Magnetic moments of CuCoGeO4 (Imma)

The starting structure is that of LiRhGeO4 (Imma), with Rh replaced by Co, and Li replaced by Cu.

Method
VASP relaxed the atoms and the lattice in PBE+U, with PBE PAW potentials (O, Co, Cu, Ge_d), a 520 eV cutoff, Gaussian smearing of 0.05 eV, U = 3.32 eV on Co d and 5×5×5 k-points along the computed cell's own vectors. r2SCAN was run once at that geometry, with no U, from the same starting spins. The spins are collinear and spin–orbit coupling is left out, so no moment has an orbital part. An atom's moment is the part within a sphere round it, so the atoms' moments needn't add up to the cell's. In a test, such moments on V to Ni lay typically 0.2 to 0.4 μB from measured ordered moments. In a test, a search of spin orders like the one below ended with antiparallel spins for three in four known antiferromagnets, and with parallel ones for seven in eight ferromagnets.

Computing times, on virtual CPUs of a shared Intel Xeon server
Method | k-points | Work | Runs | Total CPU time
PBE+U (VASP) | 5×5×5 | 1 cell of 14 atoms, relaxed | 14 | 9.8 h
r2SCAN (VASP) | 5×5×5 | 1 cell of 14 atoms, fixed geometry | 1 | 3.3 h
A total includes any relaxation, mostly from another method's geometry, and further runs for band edges, spin states, other properties or references, whose cells and meshes can differ.

A machine-learned potential finds that the relaxed structure, once disturbed, distorts and gains about 18 meV per atom or more. In a metal, r2SCAN tends to overstate moments. The PBE+U formation energy is against the pure elements, each relaxed by the same method but with no U on Co. It includes the fitted corrections of Wang et al. (2021) that the Materials Project uses: −0.687 eV for each O and −1.638 eV for each Co. In a test on known compounds, such values lay typically 0.05 eV per atom from measured enthalpies, and over 0.18 in one case of ten. It doesn't show whether the crystal is stable against other compounds.

Structure
The crystal is orthorhombic, Imma (No. 74), with a = 5.858 Å, b = 5.930 Å, c = 8.616 Å. These and the sites are of the conventional cell, and the computed one has 14 atoms.

Element | Site | Position | Spin moment in PBE+U (μB) | Spin moment in r2SCAN (μB)
O | 8h | 0, 0.0302, 0.7452 | 0.00 | 0.07
O | 8i | 0.2349, 1/4, 0.5277 | −0.04 | 0.22
Co | 4b | 0, 0, 1/2 | 2.53 | 2.82
Cu | 4e | 0, 1/4, 0.1108 | −0.46 | 0.53
Ge | 4d | 1/4, 1/4, 3/4 | 0.00 | −0.01

Results
Property | Method and value
Net spin moment of the 14-atom cell | PBE+U gives 4.00 μB, r2SCAN gives 8.00 μB
Formation energy | PBE+U gives −1.514 eV/atom
Volume | PBE+U gives 10.69 Å³ per atom

In PBE+U the state given has antiparallel spins that don't cancel, and no gap or one of under 0.1 eV. Its spins started with sizes of 4 μB on Co and 1 μB on Cu. The crystal was first relaxed from a start with parallel spins, and two other patterns of signs were then tried at that geometry. The first state is the one given. The nearest other had antiparallel spins that cancel, and lay 23 meV per atom of Co or Cu above it. An order that wasn't tried may lie lower. The same was done from low starting moments on Co, which ended 23 meV per atom higher, with no moment on Co. The relaxation kept the symmetry of the atoms and their starting spins. Any distortions of under 0.02 Å were then averaged out. r2SCAN reached another spin state than PBE+U did.